Relaxed structures: Fe3CoPdNi

In Fe3CoPdNi, every Ni atom was replaced by Mn, Cu or Ir. Each began in the structure of Fe3CoPdNi, and the atoms and the lattice relaxed within its symmetry.

Fe3CoPdNi (P3m1), spin-polarized, relaxed in LDA:
{"group": "P3m1", "cell": {"a": 3.967, "c": 4.954}, "sites": [["Co", "1a", 0, 0, 0.7238], ["Fe", "1a", 0, 0, 0.1911], ["Fe", "1b", "1/3", "2/3", 0.0013], ["Fe", "1c", "2/3", "1/3", 0.8037], ["Ni", "1c", "2/3", "1/3", 0.281], ["Pd", "1b", "1/3", "2/3", 0.4992]]}

Fe3CoPdNi (P3m1), spin-polarized, relaxed in r2SCAN:
{"group": "P3m1", "cell": {"a": 4.076, "c": 5.05}, "sites": [["Co", "1a", 0, 0, 0.6991], ["Fe", "1a", 0, 0, 0.1782], ["Fe", "1b", "1/3", "2/3", 0.006], ["Fe", "1c", "2/3", "1/3", 0.8174], ["Ni", "1c", "2/3", "1/3", 0.296], ["Pd", "1b", "1/3", "2/3", 0.5034]]}

Fe3CoPdMn (P3m1), spin-polarized, relaxed in LDA:
{"group": "P3m1", "cell": {"a": 3.956, "c": 4.96}, "sites": [["Co", "1a", 0, 0, 0.7129], ["Fe", "1a", 0, 0, 0.1748], ["Fe", "1b", "1/3", "2/3", 0.9964], ["Fe", "1c", "2/3", "1/3", 0.8189], ["Mn", "1c", "2/3", "1/3", 0.303], ["Pd", "1b", "1/3", "2/3", 0.494]]}

Fe3CoPdCu (P3m1), spin-polarized, relaxed in LDA:
{"group": "P3m1", "cell": {"a": 3.98, "c": 4.982}, "sites": [["Co", "1a", 0, 0, 0.7209], ["Cu", "1c", "2/3", "1/3", 0.2955], ["Fe", "1a", 0, 0, 0.1745], ["Fe", "1b", "1/3", "2/3", 0.0023], ["Fe", "1c", "2/3", "1/3", 0.8077], ["Pd", "1b", "1/3", "2/3", 0.4991]]}

Fe3CoPdCu (P3m1), spin-polarized, relaxed in r2SCAN:
{"group": "P3m1", "cell": {"a": 4.091, "c": 5.082}, "sites": [["Co", "1a", 0, 0, 0.6994], ["Cu", "1c", "2/3", "1/3", 0.3076], ["Fe", "1a", 0, 0, 0.1688], ["Fe", "1b", "1/3", "2/3", 0.0059], ["Fe", "1c", "2/3", "1/3", 0.8177], ["Pd", "1b", "1/3", "2/3", 0.5005]]}

Fe3CoPdIr (P3m1), spin-polarized, relaxed in LDA:
{"group": "P3m1", "cell": {"a": 4.05, "c": 5.043}, "sites": [["Co", "1a", 0, 0, 0.7281], ["Fe", "1a", 0, 0, 0.1839], ["Fe", "1b", "1/3", "2/3", 0.0088], ["Fe", "1c", "2/3", "1/3", 0.7883], ["Ir", "1c", "2/3", "1/3", 0.2736], ["Pd", "1b", "1/3", "2/3", 0.5172]]}

Fe3CoPdIr (P3m1), spin-polarized, relaxed in r2SCAN:
{"group": "P3m1", "cell": {"a": 4.196, "c": 5.109}, "sites": [["Co", "1a", 0, 0, 0.6833], ["Fe", "1a", 0, 0, 0.1647], ["Fe", "1b", "1/3", "2/3", 0.0159], ["Fe", "1c", "2/3", "1/3", 0.8119], ["Ir", "1c", "2/3", "1/3", 0.2973], ["Pd", "1b", "1/3", "2/3", 0.5269]]}
